Relaxed structures: ZrCu2Al

In ZrCu2Al, every Zr atom was replaced by Ru or Ag. Each began in the structure of ZrCu2Al, and the atoms and the lattice relaxed within its symmetry.

ZrCu2Al (Fm-3m), relaxed in PBEsol (VASP):
{"group": "Fm-3m", "cell": {"a": 6.175}, "sites": [["Al", "4a", 0, 0, 0], ["Cu", "8c", 0.25, 0.25, 0.25], ["Zr", "4b", 0, 0, 0.5]]}

RuCu2Al (Fm-3m), unstable to distortion according to a learned potential, relaxed in PBE (GPAW):
{"group": "Fm-3m", "cell": {"a": 5.939}, "sites": [["Al", "4a", 0, 0, 0], ["Cu", "8c", 0.25, 0.25, 0.25], ["Ru", "4b", 0, 0, 0.5]]}

AgCu2Al (Fm-3m), unstable to distortion according to a learned potential, relaxed in PBE (GPAW):
{"group": "Fm-3m", "cell": {"a": 6.102}, "sites": [["Ag", "4b", 0, 0, 0.5], ["Al", "4a", 0, 0, 0], ["Cu", "8c", 0.25, 0.25, 0.25]]}

AgCu2Al (Fm-3m), unstable to distortion according to a learned potential, relaxed in r2SCAN (GPAW):
{"group": "Fm-3m", "cell": {"a": 6.037}, "sites": [["Ag", "4b", 0, 0, 0.5], ["Al", "4a", 0, 0, 0], ["Cu", "8c", 0.25, 0.25, 0.25]]}

RuCu2Al (Fm-3m), held on the lattice of ZrCu2Al, relaxed in PBEsol (VASP):
{"group": "Fm-3m", "cell": {"a": 6.175}, "sites": [["Al", "4a", 0, 0, 0], ["Cu", "8c", 0.25, 0.25, 0.25], ["Ru", "4b", 0, 0, 0.5]]}

RuCu2Al (Fm-3m), held on the lattice of ZrCu2Al, relaxed in PBE (GPAW):
{"group": "Fm-3m", "cell": {"a": 6.252}, "sites": [["Al", "4a", 0, 0, 0], ["Cu", "8c", 0.25, 0.25, 0.25], ["Ru", "4b", 0, 0, 0.5]]}
